Computed properties of Y4SeS5 (Cm)

This crystal was built from Y2Se3 (C2/m) by replacing 83.3% of the Se by S in an ordered pattern.

The DFT code relaxed the cell in r2SCAN, with the DFT code's soft PAW datasets, plane waves to 500 eV, Gaussian smearing of 0.02 eV. That geometry also served for the hybrid HSE06. A copy was also relaxed with PBEsol and the machine-learned potential PET-OMat-S.

Computing times, on virtual CPUs of a shared AMD EPYC server
Method | k-points | One run
r2SCAN | 5×5×4 | 86 s on 1 CPU
PBEsol | 5×5×4 | 48 s on 1 CPU
r2SCAN+D3(BJ) | 5×5×4 | 45 s on 1 CPU
HSE06 | 3×3×2 | 55 s on 1 CPU
PET-OMat-S | n/a | under 1 s on 1 CPU
One run is the wall time to compute the 10-atom cell from scratch, at fixed geometry with those k-points, plus any analysis of its bands, orbitals and charges, which differs between methods.

The formation energy's elemental references include the S8 molecule.

The crystal is monoclinic, Cm (No. 8), with a = 6.932 Å, b = 11.900 Å, c = 6.842 Å, β = 110.6°. Its sites are S 2a (0.269, 0, 0.762), 4b (0.242, 0.3390, 0.764), 4b (0.252, 0.1595, 0.232); Se 2a (0.752, 0, 0.258); Y 2a (0.002, 0, 0.988), 2a (0.491, 0, 0.501), 4b (0.499, 0.1708, 0). Y has 5 S at 2.71 to 2.80 and 1 Se at 2.85 to 2.95 Å.

Property | r2SCAN | HSE06 | PBEsol | PET-OMat-S
Band gap (eV) | 1.88 | 2.38 | 1.30 | n/a
Formation energy (eV/atom) | −2.391 | n/a | −2.099 | −2.072
Volume per atom (Å³) | 26.42 | n/a | 25.42 | 26.49
Mean static permittivity | 15.0 | n/a | 16.6 | n/a
Bulk modulus (GPa) | n/a | n/a | 50 | 46
Harmonic-mean electron mass (m_e) | 0.452 | n/a | 0.402 | n/a
Harmonic-mean hole mass (m_e) | 0.70 | n/a | 0.60 | n/a
Long-wavelength refractive index | 2.36 | n/a | 2.56 | n/a

In r2SCAN the gap is indirect; the valence edge is mainly S p and Se p; the conduction edge is mainly Y d.

At 0 K, r2SCAN finds no imaginary vibration at the zone centre.